Relaxed structures: Cu3N

Biaxial strain was applied to Cu3N in the (110) plane. Positive strain is tensile. The atoms and the rest of the lattice relaxed, so that the only stress is the imposed one.

Cu3N (Pm-3m), relaxed in r2SCAN (our DFT code):
{"group": "Pm-3m", "cell": {"a": 3.787}, "sites": [["Cu", "3c", 0, 0.5, 0.5], ["N", "1b", 0.5, 0.5, 0.5]]}

Cu3N (Pm-3m), relaxed in LDA (VASP):
{"group": "Pm-3m", "cell": {"a": 3.73}, "sites": [["Cu", "3c", 0, 0.5, 0.5], ["N", "1b", 0.5, 0.5, 0.5]]}

Cu3N (Pm-3m), relaxed in r2SCAN+D3(BJ)-ATM (our DFT code):
{"group": "Pm-3m", "cell": {"a": 3.774}, "sites": [["Cu", "3c", 0, 0.5, 0.5], ["N", "1b", 0.5, 0.5, 0.5]]}

Cu3N (Pm-3m), -1.6% biaxial strain in the (110) plane, relaxed in r2SCAN (our DFT code):
{"group": "Cmmm", "cell": {"a": 5.27, "b": 5.453, "c": 3.726}, "sites": [["Cu", "2b", 0, 0.5, 0], ["Cu", "4f", 0.25, 0.25, 0.5], ["N", "2c", 0, 0.5, 0.5]]}

Cu3N (Pm-3m), -1.6% biaxial strain in the (110) plane, relaxed in PBEsol (our DFT code):
{"group": "Cmmm", "cell": {"a": 5.239, "b": 5.421, "c": 3.704}, "sites": [["Cu", "2b", 0, 0.5, 0], ["Cu", "4f", 0.25, 0.25, 0.5], ["N", "2c", 0, 0.5, 0.5]]}

Cu3N (Pm-3m), -1.6% biaxial strain in the (110) plane, relaxed in LDA (VASP):
{"group": "Cmmm", "cell": {"a": 5.191, "b": 5.371, "c": 3.67}, "sites": [["Cu", "2b", 0, 0.5, 0], ["Cu", "4f", 0.25, 0.25, 0.5], ["N", "2c", 0, 0.5, 0.5]]}

Cu3N (Pm-3m), -1.6% biaxial strain in the (110) plane, relaxed in r2SCAN+D3(BJ)-ATM (our DFT code):
{"group": "Cmmm", "cell": {"a": 5.252, "b": 5.436, "c": 3.714}, "sites": [["Cu", "2b", 0, 0.5, 0], ["Cu", "4f", 0.25, 0.25, 0.5], ["N", "2c", 0, 0.5, 0.5]]}

Cu3N (Pm-3m), -0.8% biaxial strain in the (110) plane, relaxed in r2SCAN (our DFT code):
{"group": "Cmmm", "cell": {"a": 5.312, "b": 5.403, "c": 3.756}, "sites": [["Cu", "2b", 0, 0.5, 0], ["Cu", "4f", 0.25, 0.25, 0.5], ["N", "2c", 0, 0.5, 0.5]]}

Cu3N (Pm-3m), -0.8% biaxial strain in the (110) plane, relaxed in PBEsol (our DFT code):
{"group": "Cmmm", "cell": {"a": 5.281, "b": 5.371, "c": 3.734}, "sites": [["Cu", "2b", 0, 0.5, 0], ["Cu", "4f", 0.25, 0.25, 0.5], ["N", "2c", 0, 0.5, 0.5]]}

Cu3N (Pm-3m), -0.8% biaxial strain in the (110) plane, relaxed in LDA (VASP):
{"group": "Cmmm", "cell": {"a": 5.233, "b": 5.322, "c": 3.7}, "sites": [["Cu", "2b", 0, 0.5, 0], ["Cu", "4f", 0.25, 0.25, 0.5], ["N", "2c", 0, 0.5, 0.5]]}

Cu3N (Pm-3m), -0.8% biaxial strain in the (110) plane, relaxed in r2SCAN+D3(BJ)-ATM (our DFT code):
{"group": "Cmmm", "cell": {"a": 5.295, "b": 5.386, "c": 3.744}, "sites": [["Cu", "2b", 0, 0.5, 0], ["Cu", "4f", 0.25, 0.25, 0.5], ["N", "2c", 0, 0.5, 0.5]]}

Cu3N (Pm-3m), +0.8% biaxial strain in the (110) plane, relaxed in r2SCAN (our DFT code):
{"group": "Cmmm", "cell": {"a": 5.309, "b": 5.398, "c": 3.817}, "sites": [["Cu", "2b", 0, 0.5, 0], ["Cu", "4f", 0.25, 0.25, 0.5], ["N", "2c", 0, 0.5, 0.5]]}

Cu3N (Pm-3m), +0.8% biaxial strain in the (110) plane, relaxed in PBEsol (our DFT code):
{"group": "Cmmm", "cell": {"a": 5.278, "b": 5.366, "c": 3.795}, "sites": [["Cu", "2b", 0, 0.5, 0], ["Cu", "4f", 0.25, 0.25, 0.5], ["N", "2c", 0, 0.5, 0.5]]}

Cu3N (Pm-3m), +0.8% biaxial strain in the (110) plane, relaxed in LDA (VASP):
{"group": "Cmmm", "cell": {"a": 5.228, "b": 5.317, "c": 3.76}, "sites": [["Cu", "2b", 0, 0.5, 0], ["Cu", "4f", 0.25, 0.25, 0.5], ["N", "2c", 0, 0.5, 0.5]]}

Cu3N (Pm-3m), +0.8% biaxial strain in the (110) plane, relaxed in r2SCAN+D3(BJ)-ATM (our DFT code):
{"group": "Cmmm", "cell": {"a": 5.291, "b": 5.381, "c": 3.805}, "sites": [["Cu", "2b", 0, 0.5, 0], ["Cu", "4f", 0.25, 0.25, 0.5], ["N", "2c", 0, 0.5, 0.5]]}

Cu3N (Pm-3m), +1.6% biaxial strain in the (110) plane, relaxed in r2SCAN (our DFT code):
{"group": "Cmmm", "cell": {"a": 5.264, "b": 5.441, "c": 3.847}, "sites": [["Cu", "2b", 0, 0.5, 0], ["Cu", "4f", 0.25, 0.25, 0.5], ["N", "2c", 0, 0.5, 0.5]]}

Cu3N (Pm-3m), +1.6% biaxial strain in the (110) plane, relaxed in PBEsol (our DFT code):
{"group": "Cmmm", "cell": {"a": 5.233, "b": 5.409, "c": 3.825}, "sites": [["Cu", "2b", 0, 0.5, 0], ["Cu", "4f", 0.25, 0.25, 0.5], ["N", "2c", 0, 0.5, 0.5]]}

Cu3N (Pm-3m), +1.6% biaxial strain in the (110) plane, relaxed in LDA (VASP):
{"group": "Cmmm", "cell": {"a": 5.184, "b": 5.359, "c": 3.79}, "sites": [["Cu", "2b", 0, 0.5, 0], ["Cu", "4f", 0.25, 0.25, 0.5], ["N", "2c", 0, 0.5, 0.5]]}

Cu3N (Pm-3m), +1.6% biaxial strain in the (110) plane, relaxed in r2SCAN+D3(BJ)-ATM (our DFT code):
{"group": "Cmmm", "cell": {"a": 5.247, "b": 5.423, "c": 3.835}, "sites": [["Cu", "2b", 0, 0.5, 0], ["Cu", "4f", 0.25, 0.25, 0.5], ["N", "2c", 0, 0.5, 0.5]]}

Cu3N (Pm-3m), +1.6% biaxial strain in the (110) plane, other dimensions held, relaxed in r2SCAN (our DFT code):
{"group": "Cmmm", "cell": {"a": 5.355, "b": 5.441, "c": 3.847}, "sites": [["Cu", "2b", 0, 0.5, 0], ["Cu", "4f", 0.25, 0.25, 0.5], ["N", "2c", 0, 0.5, 0.5]]}

Cu3N (Pm-3m), +1.6% biaxial strain in the (110) plane, other dimensions held, relaxed in PBEsol (our DFT code):
{"group": "Cmmm", "cell": {"a": 5.324, "b": 5.409, "c": 3.825}, "sites": [["Cu", "2b", 0, 0.5, 0], ["Cu", "4f", 0.25, 0.25, 0.5], ["N", "2c", 0, 0.5, 0.5]]}

Cu3N (Pm-3m), +1.6% biaxial strain in the (110) plane, other dimensions held, relaxed in LDA (VASP):
{"group": "Cmmm", "cell": {"a": 5.275, "b": 5.359, "c": 3.79}, "sites": [["Cu", "2b", 0, 0.5, 0], ["Cu", "4f", 0.25, 0.25, 0.5], ["N", "2c", 0, 0.5, 0.5]]}

Cu3N (Pm-3m), +1.6% biaxial strain in the (110) plane, other dimensions held, relaxed in r2SCAN+D3(BJ)-ATM (our DFT code):
{"group": "Cmmm", "cell": {"a": 5.338, "b": 5.423, "c": 3.835}, "sites": [["Cu", "2b", 0, 0.5, 0], ["Cu", "4f", 0.25, 0.25, 0.5], ["N", "2c", 0, 0.5, 0.5]]}
